Relaxed structures: BaSrO2

Films of BaSrO2 with (110) faces were cut to different thicknesses. Each has the bulk's composition, and bare surfaces. Indices refer to the conventional cell of the ordered crystal (P4/mmm). On the cubic axes of the simpler crystal in which Sr and Ba aren't told apart, (110) is of the type {100}. The in-plane lattice was held at the bulk's, and all atoms relaxed.

BaSrO2 (P4/mmm), relaxed in PBE (GPAW):
{"group": "P4/mmm", "cell": {"a": 3.837, "c": 5.419}, "sites": [["Ba", "1b", 0, 0, 0.5], ["O", "1a", 0, 0, 0], ["O", "1d", 0.5, 0.5, 0.5], ["Sr", "1c", 0.5, 0.5, 0]]}

The (110) surface of BaSrO2 (P4/mmm), 5.4 Å film, relaxed in PBE (GPAW):
8
Lattice="5.4193 0 0 0 5.4265 0 0 0 15.7179" pbc="T T F"
Ba 2.71 2.713 6.418
Sr 0 0 6.658
O 2.71 0 6.703
O 0 2.713 6.702
O 0 0 9.016
O 2.71 2.713 9.015
Sr 0 2.713 9.06
Ba 2.71 0 9.3

The (110) surface of BaSrO2 (P4/mmm), 8.2 Å film, relaxed in PBE (GPAW):
12
Lattice="5.4193 0 0 0 5.4265 0 0 0 18.4357" pbc="T T F"
Ba 2.71 2.713 6.413
O 2.71 0 6.545
Sr 0 0 6.691
O 0 2.713 6.724
O 0 0 9.218
Ba 2.71 0 9.218
Sr 0 2.713 9.218
O 2.71 2.713 9.218
Sr 0 0 11.745
O 0 2.713 11.712
O 2.71 0 11.891
Ba 2.71 2.713 12.022

The (110) surface of BaSrO2 (P4/mmm), 10.9 Å film, relaxed in PBE (GPAW):
16
Lattice="5.4193 0 0 0 5.4265 0 0 0 21.1536" pbc="T T F"
Ba 2.71 2.713 6.406
O 2.71 0 6.596
Sr 0 0 6.708
O 0 2.713 6.755
O 2.71 2.713 9.09
O 0 0 9.189
Ba 2.71 0 9.241
Sr 0 2.713 9.194
Ba 2.71 2.713 11.913
Sr 0 0 11.96
O 0 2.713 11.965
O 2.71 0 12.063
O 0 0 14.398
Sr 0 2.713 14.446
O 2.71 2.713 14.558
Ba 2.71 0 14.748

The (110) surface of BaSrO2 (P4/mmm), 13.6 Å film, relaxed in PBE (GPAW):
20
Lattice="5.4193 0 0 0 5.4265 0 0 0 23.8714" pbc="T T F"
Ba 2.71 2.713 6.413
O 2.71 0 6.562
Sr 0 0 6.718
O 0 2.713 6.773
O 2.71 2.713 9.134
O 0 0 9.234
Ba 2.71 0 9.221
Sr 0 2.713 9.228
Sr 0 0 11.936
O 2.71 0 11.936
O 0 2.713 11.936
Ba 2.71 2.713 11.936
O 0 0 14.638
Sr 0 2.713 14.644
Ba 2.71 0 14.651
O 2.71 2.713 14.737
O 0 2.713 17.098
Sr 0 0 17.153
O 2.71 0 17.31
Ba 2.71 2.713 17.458
